Relaxed structures: NaLi5P2

Films of NaLi5P2 with (11-20) faces were cut to different thicknesses. Each has the bulk's composition, and bare surfaces. The in-plane lattice was held at the bulk's, and all atoms relaxed.

The (11-20) surface of NaLi5P2 (P3m1), 4.3 Å film, relaxed in PBEsol (GPAW):
16
Lattice="8.0292 0 0 0 7.4501 0 0 0 15.1507" pbc="T T F"
Na 4.703 6.291 5.907
Li 1.681 4.186 6.331
Li 0.722 1.144 6.504
Li 5.734 3.233 6.474
P 6.184 1 6.89
Li 7.529 6.348 6.898
P 2.034 6.468 6.933
Li 3.53 1.131 7
P 2.034 2.743 8.218
Li 3.53 4.856 8.151
Li 7.529 2.623 8.253
P 6.184 4.725 8.26
Li 0.722 4.869 8.647
Li 5.734 6.958 8.677
Li 1.681 0.461 8.82
Na 4.703 2.566 9.244

The (11-20) surface of NaLi5P2 (P3m1), 6.5 Å film, relaxed in PBEsol (GPAW):
24
Lattice="8.0292 0 0 0 7.4501 0 0 0 17.3013" pbc="T T F"
Na 4.482 6.488 5.395
Li 0.519 1.009 6.226
P 6.061 1.089 6.531
Li 6.438 3.458 6.6
P 1.926 6.35 6.573
Li 2.147 3.979 6.655
Li 7.388 6.333 6.863
Li 3.363 0.956 6.997
Li 1.456 0.061 8.651
Li 7.396 2.1 8.651
P 1.91 2.491 8.651
Na 4.674 2.701 8.651
Li 0.77 4.881 8.651
P 6.264 4.903 8.651
Li 3.459 5.607 8.651
Li 5.772 7.334 8.651
Li 3.363 0.956 10.304
Li 7.388 6.333 10.438
Li 2.147 3.979 10.647
Li 6.438 3.458 10.702
P 1.926 6.35 10.729
P 6.061 1.089 10.77
Li 0.519 1.009 11.075
Na 4.482 6.488 11.907

The (11-20) surface of NaLi5P2 (P3m1), 8.6 Å film, relaxed in PBEsol (GPAW):
32
Lattice="8.0292 0 0 0 7.4501 0 0 0 19.452" pbc="T T F"
Na 4.613 6.317 5.815
Li 5.99 3.393 6.442
Li 1.547 4.048 6.419
Li 0.62 1.087 6.632
P 6.123 1.079 6.611
Li 7.451 6.323 6.672
P 1.948 6.388 6.691
Li 3.411 1.124 6.764
Li 3.413 4.909 8.142
P 1.905 2.603 8.394
Li 7.415 2.553 8.435
P 6.146 4.865 8.397
Li 0.711 5.106 8.714
Li 6.264 7.371 8.732
Li 2.015 0.081 8.846
Na 4.661 2.354 8.882
Li 2.015 3.806 10.606
Na 4.661 6.079 10.57
Li 0.711 1.381 10.738
Li 6.264 3.646 10.719
Li 7.415 6.278 11.016
P 6.146 1.14 11.055
P 1.905 6.328 11.058
Li 3.413 1.184 11.31
Li 3.411 4.849 12.688
Li 7.451 2.598 12.78
P 1.948 2.663 12.761
Li 0.62 4.812 12.82
P 6.123 4.804 12.841
Li 1.547 0.323 13.033
Li 5.99 7.118 13.01
Na 4.613 2.592 13.637

The (11-20) surface of NaLi5P2 (P3m1), 10.8 Å film, relaxed in PBEsol (GPAW):
40
Lattice="8.0292 0 0 0 7.4501 0 0 0 21.6026" pbc="T T F"
Na 4.454 6.579 5.308
Li 0.561 1.072 6.454
P 6.058 1.101 6.538
Li 6.134 3.47 6.529
Li 1.88 3.955 6.576
P 1.932 6.35 6.574
Li 7.405 6.3 6.755
Li 3.403 0.981 7.013
Li 3.51 5.406 8.293
Li 7.347 2.318 8.564
P 1.868 2.469 8.587
P 6.239 4.902 8.562
Li 5.997 7.373 8.648
Li 1.607 0.004 8.72
Li 0.776 4.902 8.747
Na 4.647 2.62 8.84
Li 3.263 0.978 10.801
P 6.158 1.167 10.801
Li 0.655 1.384 10.801
Li 2.115 3.745 10.801
Li 6.618 3.665 10.801
Na 4.737 5.915 10.801
P 1.951 6.212 10.801
Li 7.453 6.331 10.801
Na 4.647 2.62 12.762
Li 1.607 0.004 12.882
Li 0.776 4.902 12.856
Li 7.347 2.318 13.038
P 1.868 2.469 13.016
P 6.239 4.902 13.04
Li 5.997 7.373 12.955
Li 3.51 5.406 13.309
Li 3.403 0.981 14.59
Li 7.405 6.3 14.848
Li 1.88 3.955 15.027
P 1.932 6.35 15.029
Li 0.561 1.072 15.149
P 6.058 1.101 15.065
Li 6.134 3.47 15.073
Na 4.454 6.579 16.295
